Tetragonal TaRuCu from first principles

The starting structure is a calculated one from the Alexandria database (agm003160145).

The geometry is from r2SCAN (our DFT code, 500 eV cutoff) under symmetry constraints. Values from PBEsol (our DFT code) follow a separate relaxation.

Computing times, on virtual CPUs of a shared AMD EPYC server
Method | k-points | One run
r2SCAN (our DFT code) | 13×13×13 | 42 s on 1 CPU
PBEsol (our DFT code) | 13×13×13 | 31 s on 1 CPU
r2SCAN-L (VASP) | 13×13×13 | not given
r2SCAN+SOC (our DFT code) | 13×13×13 | 96 s on 1 CPU
HSE06 (our DFT code) | 11×11×11 | 38 s on 6 CPUs
RPA@r2SCAN (VASP) | n/a | not given
One run is the wall time to compute the 3-atom cell from scratch, at fixed geometry with those k-points, plus any analysis of its bands, orbitals and charges, which differs between methods. The RPA's time for a cell covers about twenty starts of its program, on the primitive cell and several k-meshes, which count as one run.

The plasma energy is the unscreened one, from the bands' slopes on the Fermi surface, which was sampled on a fine grid of its own, and not on the k-mesh. It is not the plasmon's energy, which is shifted by transitions between bands. Among metals that have been measured, Drude fits to optical data mostly come within 10% of such values for simple and noble metals. They are up to about 40% lower for transition metals and their compounds, and lower still for strongly correlated ones. The mean over directions is a root mean square. Spin-orbit coupling can matter with Ta: in tests on metals with 5d elements, it lowered the plasma energy by 5% typically and 17% at most. The resistivity is only the part that phonons cause in a perfect, ordered crystal, by the Boltzmann equation with harmonic phonons and no thermal expansion. In tests, half of 74 compounds measured 1.1 to 2 times r2SCAN's value, or 1.2 to 2.1 times PBEsol's, in part from their defects. A quarter measured more, carbides often several times as much, and a few about a third less than was computed. Spin-orbit coupling is left out, and can matter with Ta: in tests with Ta, W, Re, Ir and Pt, leaving it out put the resistivity 4 to 36% low. The mean over directions is the inverse of the mean conductivity, and is near a polycrystal's value.

Method | Formation energy (eV/atom) | Volume per atom (Å³) | Resistivity from phonons at 300 K (mean over directions), in μΩ cm | Drude plasma energy (mean over directions), in eV
r2SCAN | −0.200 | 14.47 | 24.2 | 2.27
PBEsol | −0.147 | 14.28 | 24.1 | 2.57

It has no band gap in r2SCAN, and the states at the Fermi level are mainly Ru d and Ta d. It has none in HSE06 either.

At 0 K, r2SCAN finds no imaginary vibration in a supercell of 192 atoms. The RPA's numerical error is about 5 meV per atom in a crystal with a clear gap and 15 in one without, or at times three times that, so it doesn't resolve smaller differences. In RPA@r2SCAN (VASP), at the r2SCAN geometry, this crystal's formation energy from the elements is −0.176 eV/atom.

The crystal is tetragonal (I4mm). Its primitive cell in JSON:
{"lattice_angstrom": [[0.0, -3.2352, 0.0], [-3.2352, 0.0, 0.0], [1.6176, -1.6176, -4.1482]], "species": ["Cu", "Ru", "Ta"], "fractional": [[0.6695, 0.3305, 0.6609], [0.3395, 0.6605, 0.3211], [0.0005, 0.9995, 0.999]]}